Relaxed structures: Al2O3

One point defect at a time was put into Al2O3: Al vacancy (site 1 of 3); H interstitial. The perfect cell has 70 atoms. Its lattice was held, and the atoms relaxed.

A neutral Al vacancy (site 1 of 3) in Al2O3 (R-3), 70-atom cell, spin-polarized, relaxed in PBEsol:
{"group": "R-3", "cell": {"a": 12.737, "c": 13.445}, "sites": [["Al", "3b", 0, 0, 0.5], ["Al", "6c", 0, 0, 0.306], ["Al", "18f", 0.0463, 0.8056, 0.1686], ["Al", "18f", 0.0469, 0.8146, 0.974], ["Al", "18f", 0.0476, 0.8098, 0.3604], ["Al", "18f", 0.0479, 0.8094, 0.666], ["O", "18f", 0.005, 0.6608, 0.9265], ["O", "18f", 0.038, 0.4737, 0.2556], ["O", "18f", 0.039, 0.1302, 0.4085], ["O", "18f", 0.0438, 0.1518, 0.741], ["O", "18f", 0.0509, 0.4679, 0.5913], ["O", "18f", 0.0557, 0.4891, 0.9262], ["O", "18f", 0.0682, 0.1601, 0.079]]}

A neutral H interstitial in Al2O3 (R-3), 70-atom cell, relaxed in PBEsol:
71
Lattice="-2.4071 6.9487 -4.4818 4.8142 5.559 4.4818 7.2213 -1.3897 -4.4818" pbc="T T T"
Al 4.795 5.57 -8.941
O 5.487 1.294 -5.469
O 5.729 4.096 -5.474
O 0.763 7.074 -5.468
O 5.567 7.08 -5.458
O 3.079 5.475 -5.445
O 8.158 8.276 -5.443
Al 7.202 1.382 -4.825
Al -0.02 5.542 -4.825
Al 4.805 5.535 -4.835
Al 7.193 9.728 -4.817
Al 4.798 2.766 -4.46
Al 2.378 6.946 -4.465
Al 7.204 6.939 -4.468
Al 2.398 4.166 -4.083
Al 7.199 4.154 -4.095
Al 4.809 8.349 -4.128
O 6.511 0.087 -3.451
O 4.116 4.257 -3.451
O 6.266 5.604 -3.455
O -0.807 6.788 -3.453
O 8.868 6.794 -3.493
O 1.689 8.427 -3.454
O 6.522 8.422 -3.456
O 3.851 9.779 -3.453
O 3.868 1.436 -3.449
O 1.624 2.632 -3.434
O 6.416 2.632 -3.45
O 8.918 4.241 -3.446
O 1.454 5.605 -3.446
O 4 6.853 -3.387
O 8.654 9.834 -3.41
Al 2.396 1.373 -2.215
Al 7.198 1.383 -2.228
Al 4.824 5.514 -2.211
Al 9.622 5.542 -2.204
Al -0.006 5.552 -2.215
Al 7.176 9.732 -2.204
Al 2.337 9.78 -2.224
H 3.619 7.755 -2.065
O 3.258 8.262 -1.239
O 0.915 1.325 -0.986
O 5.73 1.323 -0.988
O 3.082 2.678 -0.988
O 7.889 2.686 -0.988
O 0.766 4.299 -0.984
O 5.585 4.289 -0.985
O 10.396 4.3 -0.98
O 3.329 5.475 -0.984
O 8.143 5.494 -0.987
O 0.664 6.846 -0.981
O 5.502 6.839 -0.974
O 7.99 8.477 -0.981
O 5.727 9.653 -0.973
O 3.067 10.987 -0.961
Al 4.796 2.762 -0.34
Al 2.368 6.883 -0.305
Al 7.22 6.937 -0.339
Al 2.388 4.144 0.016
Al 7.2 4.165 0.03
Al 4.838 8.31 0.073
Al 2.383 1.376 0.385
Al 4.803 5.544 0.385
Al 9.608 5.55 0.392
Al 2.348 9.8 0.516
O 1.452 2.821 1.03
O 4.001 4.03 1.032
O 8.813 4.026 1.036
O 6.518 5.636 1.035
O 3.864 6.99 1.024
O 4.1 9.774 1.019
